Relaxed structures: Mo4S7Se

In Mo4S7Se, one Mo atom in 16 (site 3 of 4) was replaced by Fe, In or Sb. All runs used one cell of 48 atoms, in which the atoms and the lattice relaxed.

Fe substituting for Mo (site 3 of 4) in Mo4S7Se (P3m1), 1 in 16, spin-polarized, relaxed in PBE+D3(BJ):
{"group": "P3m1", "cell": {"a": 6.324, "c": 24.3}, "sites": [["Fe", "1a", 0, 0, 0.3707], ["Mo", "1a", 0, 0, 0.8757], ["Mo", "1b", "1/3", "2/3", 0.1243], ["Mo", "1b", "1/3", "2/3", 0.6273], ["Mo", "3d", 0, 0.5, 0.8757], ["Mo", "3d", 0.0032, 0.5016, 0.3696], ["Mo", "3d", 0.3333, 0.1666, 0.124], ["Mo", "3d", 0.3334, 0.1667, 0.6273], ["S", "1a", 0, 0, 0.0597], ["S", "1a", 0, 0, 0.1882], ["S", "1a", 0, 0, 0.5631], ["S", "1a", 0, 0, 0.6916], ["S", "1b", "1/3", "2/3", 0.3054], ["S", "1b", "1/3", "2/3", 0.8114], ["S", "1b", "1/3", "2/3", 0.9399], ["S", "3d", 0.0001, 0.5, 0.6915], ["S", "3d", 0.0004, 0.5002, 0.0599], ["S", "3d", 0.3185, 0.1592, 0.3097], ["S", "3d", 0.3333, 0.1667, 0.8114], ["S", "3d", 0.3334, 0.1667, 0.9399], ["S", "3d", 0.5001, 0.0002, 0.5629], ["S", "3d", 0.5004, 0.0008, 0.1885], ["Se", "1b", "1/3", "2/3", 0.4411], ["Se", "3d", 0.3277, 0.1639, 0.4401]]}

Sb substituting for Mo (site 3 of 4) in Mo4S7Se (P3m1), 1 in 16, spin-polarized, relaxed in PBE+D3(BJ):
{"group": "P3m1", "cell": {"a": 6.363, "c": 24.422}, "sites": [["Mo", "1a", 0, 0, 0.876], ["Mo", "1b", "1/3", "2/3", 0.1222], ["Mo", "1b", "1/3", "2/3", 0.6296], ["Mo", "3d", 0.3334, 0.1667, 0.1226], ["Mo", "3d", 0.3335, 0.1667, 0.6293], ["Mo", "3d", 0.5, 0, 0.876], ["Mo", "3d", 0.5002, 0.0004, 0.3709], ["S", "1a", 0, 0, 0.0589], ["S", "1a", 0, 0, 0.1862], ["S", "1a", 0, 0, 0.5657], ["S", "1a", 0, 0, 0.693], ["S", "1b", "1/3", "2/3", 0.3092], ["S", "1b", "1/3", "2/3", 0.8123], ["S", "1b", "1/3", "2/3", 0.9396], ["S", "3d", 0.0008, 0.5004, 0.5657], ["S", "3d", 0.0011, 0.5005, 0.1861], ["S", "3d", 0.3333, 0.1667, 0.9396], ["S", "3d", 0.3333, 0.1667, 0.8123], ["S", "3d", 0.3649, 0.1824, 0.3021], ["S", "3d", 0.5002, 0.0004, 0.6931], ["S", "3d", 0.5003, 0.0005, 0.0588], ["Sb", "1a", 0, 0, 0.3617], ["Se", "1b", "1/3", "2/3", 0.4409], ["Se", "3d", 0.3515, 0.1758, 0.4452]]}
